Relaxed structures: Ag12In3Bi

A uniaxial stress strained Ag12In3Bi along [001]. Positive strain is tensile. The atoms and the rest of the lattice relaxed, so that the only stress is the imposed one.

Ag12In3Bi (Im-3m), -1.2% uniaxial strain along [001], relaxed in r2SCAN (VASP):
{"group": "I4/mmm", "cell": {"a": 8.511, "c": 8.359}, "sites": [["Ag", "8h", 0.246, 0.246, 0.5], ["Ag", "16n", 0, 0.2545, 0.2545], ["Bi", "2a", 0, 0, 0], ["In", "2b", 0, 0, 0.5], ["In", "4c", 0, 0.5, 0]]}

Ag12In3Bi (Im-3m), -1.2% uniaxial strain along [001], relaxed in PBEsol (VASP):
{"group": "I4/mmm", "cell": {"a": 8.403, "c": 8.254}, "sites": [["Ag", "8h", 0.2464, 0.2464, 0.5], ["Ag", "16n", 0, 0.2542, 0.2544], ["Bi", "2a", 0, 0, 0], ["In", "2b", 0, 0, 0.5], ["In", "4c", 0, 0.5, 0]]}

Ag12In3Bi (Im-3m), -2.4% uniaxial strain along [001], relaxed in r2SCAN (VASP):
{"group": "I4/mmm", "cell": {"a": 8.565, "c": 8.257}, "sites": [["Ag", "8h", 0.2463, 0.2463, 0.5], ["Ag", "16n", 0, 0.2547, 0.2547], ["Bi", "2a", 0, 0, 0], ["In", "2b", 0, 0, 0.5], ["In", "4c", 0, 0.5, 0]]}

Ag12In3Bi (Im-3m), -2.4% uniaxial strain along [001], relaxed in PBEsol (VASP):
{"group": "I4/mmm", "cell": {"a": 8.457, "c": 8.154}, "sites": [["Ag", "8h", 0.2468, 0.2468, 0.5], ["Ag", "16n", 0, 0.2544, 0.2547], ["Bi", "2a", 0, 0, 0], ["In", "2b", 0, 0, 0.5], ["In", "4c", 0, 0.5, 0]]}

Ag12In3Bi (Im-3m), -3.6% uniaxial strain along [001], relaxed in r2SCAN (VASP):
{"group": "I4/mmm", "cell": {"a": 8.619, "c": 8.155}, "sites": [["Ag", "8h", 0.2467, 0.2467, 0.5], ["Ag", "16n", 0, 0.255, 0.2551], ["Bi", "2a", 0, 0, 0], ["In", "2b", 0, 0, 0.5], ["In", "4c", 0, 0.5, 0]]}

Ag12In3Bi (Im-3m), -3.6% uniaxial strain along [001], relaxed in PBEsol (VASP):
{"group": "I4/mmm", "cell": {"a": 8.511, "c": 8.054}, "sites": [["Ag", "8h", 0.2471, 0.2471, 0.5], ["Ag", "16n", 0, 0.2547, 0.255], ["Bi", "2a", 0, 0, 0], ["In", "2b", 0, 0, 0.5], ["In", "4c", 0, 0.5, 0]]}

Ag12In3Bi (Im-3m), -3.6% uniaxial strain along [001], other dimensions held, relaxed in r2SCAN (VASP):
{"group": "I4/mmm", "cell": {"a": 8.46, "c": 8.155}, "sites": [["Ag", "8h", 0.2466, 0.2466, 0.5], ["Ag", "16n", 0, 0.2544, 0.2546], ["Bi", "2a", 0, 0, 0], ["In", "2b", 0, 0, 0.5], ["In", "4c", 0, 0.5, 0]]}

Ag12In3Bi (Im-3m), -3.6% uniaxial strain along [001], other dimensions held, relaxed in PBEsol (VASP):
{"group": "I4/mmm", "cell": {"a": 8.355, "c": 8.054}, "sites": [["Ag", "8h", 0.2469, 0.2469, 0.5], ["Ag", "16n", 0, 0.2542, 0.2545], ["Bi", "2a", 0, 0, 0], ["In", "2b", 0, 0, 0.5], ["In", "4c", 0, 0.5, 0]]}
